Relaxed structures: Li2MnO3

In Li2MnO3, one O atom in 18 (site 2 of 2) was replaced by N, F or P. All runs used one cell of 36 atoms, in which the atoms and the lattice relaxed.

Li2MnO3 (C2/m), spin-polarized, relaxed in r2SCAN:
{"group": "C2/m", "cell": {"a": 4.908, "b": 8.486, "c": 4.997, "beta": 109.41}, "sites": [["Li", "2b", 0, 0.5, 0], ["Li", "2c", 0, 0, 0.5], ["Li", "4h", 0, 0.339, 0.5], ["Mn", "4g", 0, 0.1671, 0], ["O", "4i", 0.2185, 0, 0.2272], ["O", "8j", 0.2457, 0.1789, 0.7764]]}

N substituting for O (site 2 of 2) in Li2MnO3 (C2/m), 1 in 18, spin-polarized, relaxed in r2SCAN:
36
Lattice="0.7976 -4.2588 4.7234 0.7963 4.2554 4.7205 -6.566 -0.0006 4.7174" pbc="T T T"
Li -0.795 -0.034 2.388
O -2.342 -0.002 3.644
O -0.054 -1.536 3.653
O -0.074 1.53 3.664
Mn 0.783 -2.818 4.709
Li 0.781 -0.016 4.713
Li -4.147 0.083 4.674
Mn -1.645 1.424 4.725
Mn -1.731 -1.422 4.764
O -0.786 -2.727 5.773
N -3.203 -1.51 5.765
O -5.872 0 5.787
O -0.962 0.01 5.794
O -3.234 1.528 5.767
O -0.781 2.737 5.773
Li -2.427 -2.974 7.136
Li -4.976 -1.381 7.11
Li -0.029 -1.37 7.078
Li -2.476 0.02 7.099
Li -4.947 1.355 7.069
Li -0.03 1.38 7.093
Li -2.479 2.867 7.073
O -4.18 -2.738 8.383
O -1.734 -1.531 8.384
O -4.027 -0.031 8.35
O 0.903 -0.003 8.372
O -1.746 1.514 8.379
O -4.167 2.745 8.414
Mn -3.317 -1.421 9.43
Li -0.855 0.002 9.436
Mn -3.331 1.396 9.425
Mn -5.765 2.839 9.446
O -4.887 -1.526 10.495
O -2.615 0.008 10.517
O -4.905 1.513 10.488
Li -4.163 0.012 11.778

N substituting for O (site 2 of 2) in Li2MnO3 (C2/m), 1 in 18, spin-polarized, relaxed in PBEsol:
36
Lattice="0.7896 -4.2351 4.7087 0.795 4.2394 4.7117 -6.5561 -0.0025 4.7104" pbc="T T T"
Li -0.776 -0.053 2.397
O -0.053 -1.522 3.639
O -2.316 -0.016 3.638
O -0.079 1.526 3.657
Mn 0.778 -2.79 4.682
Li 0.773 -0.017 4.7
Li -4.136 0.062 4.673
Mn -1.639 1.422 4.721
Mn -1.786 -1.409 4.793
O -0.783 -2.692 5.739
N -3.192 -1.52 5.741
O -5.867 -0.002 5.773
O -0.974 0.013 5.793
O -3.226 1.517 5.753
O -0.779 2.73 5.762
Li -2.435 -2.937 7.103
Li -4.972 -1.376 7.094
Li -0.029 -1.354 7.058
Li -2.481 0.022 7.088
Li -4.941 1.349 7.056
Li -0.033 1.388 7.089
Li -2.476 2.859 7.053
O -4.022 -0.024 8.332
O 0.895 0.007 8.347
O -4.173 -2.726 8.359
O -1.737 -1.521 8.364
O -1.756 1.52 8.367
O -4.18 2.729 8.385
Mn -3.316 -1.411 9.406
Li -0.858 0.01 9.411
Mn -3.33 1.403 9.415
Mn -5.757 2.832 9.425
O -4.881 -1.515 10.469
O -2.617 0.004 10.494
O -4.897 1.514 10.469
Li -4.157 0.012 11.754

F substituting for O (site 2 of 2) in Li2MnO3 (C2/m), 1 in 18, spin-polarized, relaxed in r2SCAN:
36
Lattice="0.765 -4.2382 4.7134 0.7729 4.2507 4.7234 -6.6916 -0.0005 4.7741" pbc="T T T"
Li -0.858 0.034 2.327
O 0.037 -1.537 3.567
O -2.423 0.019 3.669
O -0.134 1.527 3.672
Mn -1.636 -1.39 4.674
Li 0.762 -0.009 4.702
Mn -1.704 1.426 4.745
Mn 0.759 2.836 4.721
Li -4.227 0.021 4.754
O -0.802 -2.712 5.761
O -5.987 -0.01 5.831
O -1.013 0.044 5.83
O -3.297 1.519 5.811
O -0.82 2.752 5.779
F -3.523 -1.488 5.988
Li -0.005 1.374 7.028
Li -5.14 -1.399 7.142
Li -0.108 -1.362 7.076
Li -5.097 1.36 7.111
Li -2.571 2.879 7.13
Li -2.581 -2.904 7.155
Li -2.502 0.089 7.173
O 0.852 0.01 8.35
O -4.277 -2.743 8.433
O -1.849 -1.497 8.41
O -4.13 0.011 8.4
O -4.335 2.719 8.447
O -1.92 1.53 8.462
Mn -3.499 1.363 9.442
Mn -5.907 -2.808 9.45
Mn -3.418 -1.437 9.482
Li -0.947 0.039 9.465
O -5.008 -1.521 10.521
O -5.058 1.487 10.516
O -2.752 0.016 10.555
Li -4.304 -0.023 11.829

F substituting for O (site 2 of 2) in Li2MnO3 (C2/m), 1 in 18, spin-polarized, relaxed in PBEsol:
36
Lattice="0.7648 -4.2221 4.7053 0.7738 4.2369 4.7172 -6.6495 -0.0003 4.7596" pbc="T T T"
Li -0.855 0.038 2.32
O 0.01 -1.526 3.571
O -2.397 0.004 3.661
O -0.124 1.523 3.667
Mn -1.606 -1.397 4.648
Li -4.197 0.024 4.746
Mn -1.69 1.415 4.738
Mn 0.762 2.829 4.716
O -0.813 -2.703 5.763
O -5.953 -0.004 5.817
O -1.005 0.027 5.809
O -3.274 1.513 5.799
O -0.81 2.739 5.772
F -3.483 -1.465 5.981
Li -0.018 1.363 7.017
Li -2.547 -2.884 7.128
Li -5.097 -1.389 7.126
Li -0.099 -1.357 7.068
Li -2.496 0.074 7.147
Li -5.06 1.362 7.095
Li -2.548 2.872 7.108
O 0.852 0.016 8.339
O -4.25 -2.728 8.416
O -1.828 -1.494 8.395
O -4.101 0.008 8.378
O -1.884 1.526 8.437
O -4.295 2.714 8.432
Mn -5.873 -2.795 9.431
Li -0.934 0.03 9.449
Mn -3.458 1.36 9.418
Mn -3.391 -1.425 9.463
Li -5.881 0.003 9.461
O -4.979 -1.509 10.499
O -2.721 0.02 10.537
O -5.014 1.491 10.497
Li -4.263 -0.01 11.81

P substituting for O (site 2 of 2) in Li2MnO3 (C2/m), 1 in 18, spin-polarized, relaxed in r2SCAN:
36
Lattice="0.7571 -4.2853 4.7787 0.7813 4.3273 4.8127 -6.7454 0 4.8605" pbc="T T T"
Li -0.809 -0.018 2.431
O -0.09 -1.561 3.69
O -2.397 0.019 3.718
O -0.151 1.584 3.737
Li -4.276 0.15 4.594
Mn 0.746 -2.856 4.774
Mn -1.728 -1.402 4.814
Li 0.747 0.006 4.792
Mn -1.717 1.471 4.823
Mn 0.753 2.884 4.794
O -0.829 -2.748 5.853
O -6.086 -0.024 5.923
O -0.983 0.051 5.879
O -3.314 1.571 5.877
O -0.841 2.785 5.861
P -3.443 -1.381 6.172
Li -2.274 -3.127 7.194
Li -0.044 -1.367 7.153
Li -5.054 1.342 7.191
Li -0.003 1.424 7.156
Li -2.6 2.907 7.219
Li -5.382 -1.388 7.429
Li -2.403 0.283 7.395
O 0.832 0.036 8.503
O -4.417 -2.745 8.576
O -1.887 -1.518 8.557
O -4.248 -0.05 8.55
O -1.907 1.608 8.618
O -4.386 2.779 8.618
Mn -3.498 -1.416 9.608
Li -0.965 0.045 9.605
Mn -3.563 1.403 9.623
O -5.077 -1.562 10.696
O -2.801 0.004 10.71
O -5.157 1.531 10.695
Li -4.357 0.038 12.012

P substituting for O (site 2 of 2) in Li2MnO3 (C2/m), 1 in 18, spin-polarized, relaxed in PBEsol:
36
Lattice="0.7524 -4.2677 4.7508 0.7785 4.3126 4.7869 -6.709 -0.0001 4.8327" pbc="T T T"
Li -0.802 -0.025 2.43
O -0.108 -1.55 3.686
O -2.379 0.013 3.69
O -0.144 1.574 3.712
Li -4.224 0.16 4.556
Mn 0.739 -2.838 4.744
Mn -1.77 -1.399 4.832
Li 0.735 0.002 4.77
Mn -1.705 1.457 4.788
Mn 0.755 2.874 4.766
O -0.819 -2.739 5.821
O -3.293 1.559 5.838
O -0.837 2.773 5.824
O -6.044 -0.031 5.889
O -0.992 0.052 5.861
P -3.434 -1.366 6.156
Li -2.257 -3.124 7.123
Li -0.048 -1.359 7.114
Li -5.027 1.332 7.149
Li -0.02 1.424 7.132
Li -2.57 2.905 7.17
Li -2.396 0.299 7.35
Li -5.378 -1.394 7.379
O -4.39 -2.721 8.512
O -1.887 -1.515 8.487
O -4.211 -0.037 8.5
O 0.831 0.039 8.451
O -1.892 1.606 8.573
O -4.352 2.772 8.575
Li -0.95 0.042 9.544
Mn -3.475 -1.408 9.551
Mn -3.528 1.403 9.574
O -5.045 -1.554 10.636
O -5.122 1.529 10.641
O -2.772 0.001 10.653
Li -4.33 0.049 11.94
